BaSrMnWO6 (R-3m)

This crystal was modelled from Ba2FeWO6 (I4/mmm) by replacing Fe by Mn, then making a 2 + 2 superlattice of Ba and Sr (111) planes.

Method
VASP relaxed the cell in PBEsol, with PBE PAW potentials (O, Mn_pv, Sr_sv, Ba_sv, W_sv), a 520 eV cutoff, Gaussian smearing of 0.02 eV. A copy was also relaxed with the machine-learned potential PET-OMat-S+D3(BJ).

Computing times, on virtual CPUs of a shared server
Method | k-points | Work | Runs | Total CPU time
PBEsol (VASP) | 4×4×4 to 6×6×6 | 4 cells of 10 to 20 atoms, relaxed | 50 | 14 h
PET-OMat-S+D3(BJ) | n/a | 4 cells of 10 to 20 atoms, relaxed | 43 | under 20 s
This crystal was computed as one of a series. A total includes any relaxation, mostly from another method's geometry, and further runs for band edges, spin states, other properties or references, whose cells and meshes can differ.

A machine-learned potential finds that this structure, once disturbed, distorts and gains at least 6 meV per atom. PBEsol often misses the gap of magnetic compounds like this one. The formation energy's elemental references include antiferromagnetic fcc Mn. The spins were started parallel, and another order may lie lower.

Structure
The crystal is trigonal (R-3m). Its primitive cell in extended XYZ format, in Å:
20
Lattice="5.6862 0 0 -2.8431 4.9244 0 2.8431 1.6415 9.2694" pbc="T T T"
O 1.362 2.497 3.464
O 1.378 5.77 8.208
O 1.362 0.786 1.171
O 1.378 4.079 5.696
O 4.324 0.786 1.171
O 4.308 4.079 5.696
O 4.324 2.497 3.464
O 4.308 5.77 8.208
O 2.843 3.352 1.171
O 5.686 1.692 5.696
O 0 4.856 3.464
O 2.843 3.233 8.208
Mn 2.843 1.641 2.317
Mn 2.843 4.924 6.952
Sr 0 3.283 1.171
Sr 2.843 4.924 3.464
Ba 2.843 1.641 5.786
Ba 5.686 3.283 8.118
W 2.843 4.924 0.049
W 0 3.283 4.586

Stability
At 0 K, PET-OMat-S+D3(BJ) finds it unstable, with imaginary vibration at the zone centre (down to 113i cm⁻¹).

Properties
Property | PBEsol | PET-OMat-S+D3(BJ)
Formation energy (eV/atom) | −2.525 | n/a
Spin moment per atom (μB) | 0.44 | n/a
Volume per atom (Å³) | 12.98 | 13.75

It has no band gap in PBEsol.